Tetragonal Nb6V4Pt5 from first principles

The starting structure is that of Nb2Pt (P42/mnm), with the Nb on one of its sites replaced by V.

VASP relaxed the atoms and the lattice in PBE, with PBE PAW potentials (V_pv, Nb_pv, Pt), a 520 eV cutoff, Gaussian smearing of 0.1 eV and 3×3×5 k-points along the computed cell's own vectors. The spins are collinear and spin–orbit coupling is left out, so no moment has an orbital part. An atom's moment is the part within a sphere round it, so the atoms' moments needn't add up to the cell's.

Computing times, on virtual CPUs of a shared Intel Xeon server
Method | k-points | Work | Runs | Total CPU time
PBE (VASP) | 3×3×5 | 1 cell of 30 atoms, relaxed | 4 | 7.3 h
A total includes any relaxation, mostly from another method's geometry, and further runs for band edges, spin states, other properties or references, whose cells and meshes can differ.

The PBE formation energy is against the pure elements, each relaxed by the same method, and has no fitted corrections. In a test on known compounds, such values lay typically 0.05 eV per atom from measured enthalpies, and over 0.18 in one case of ten. It doesn't show whether the crystal is stable against other compounds.

Net spin moment of the 30-atom cell: PBE gives 0.00 μB
Formation energy: PBE gives −0.441 eV/atom
Volume: PBE gives 16.14 Å³ per atom

In PBE the state given has no atom with a moment of 0.1 μB or more, and no gap or one of under 0.1 eV. Its spins started with sizes of 2.5 μB on V. The crystal was first relaxed from a start with parallel spins, and two other patterns of signs were then tried at that geometry. Both ended with much the same moments as the first. An order that wasn't tried may lie lower. The relaxation kept the symmetry of the atoms and their starting spins. Any distortions of under 0.02 Å were then averaged out.

The crystal is tetragonal (P42/mnm). Its 30-atom cell in fractional coordinates:
a, b, c = 9.757, 9.757, 5.088 Å; α, β, γ = 90°, 90°, 90°
V 0.8833 0.4652 0.5
V 0.1167 0.5348 0.5
V 0.6167 0.9652 0
V 0.3833 0.0348 0
V 0.4652 0.8833 0.5
V 0.5348 0.1167 0.5
V 0.9652 0.6167 0
V 0.0348 0.3833 0
Nb 0.6123 0.3877 0.5
Nb 0.3877 0.6123 0.5
Nb 0.8877 0.8877 0
Nb 0.1123 0.1123 0
Nb 0.82 0.18 0.247
Nb 0.18 0.82 0.247
Nb 0.68 0.68 0.747
Nb 0.32 0.32 0.747
Nb 0.18 0.82 0.753
Nb 0.82 0.18 0.753
Nb 0.32 0.32 0.253
Nb 0.68 0.68 0.253
Pt 0 0 0.5
Pt 0.5 0.5 0
Pt 0.936 0.7289 0.5
Pt 0.064 0.2711 0.5
Pt 0.564 0.2289 0
Pt 0.436 0.7711 0
Pt 0.7289 0.936 0.5
Pt 0.2711 0.064 0.5
Pt 0.2289 0.564 0
Pt 0.7711 0.436 0

Spin moments in μB, in the same order of atoms:
PBE: 0.00 0.00 0.00 0.00 0.00 0.00 0.00 0.00 0.00 0.00 0.00 0.00 0.00 0.00 0.00 0.00 0.00 0.00 0.00 0.00 0.00 0.00 0.00 0.00 0.00 0.00 0.00 0.00 0.00 0.00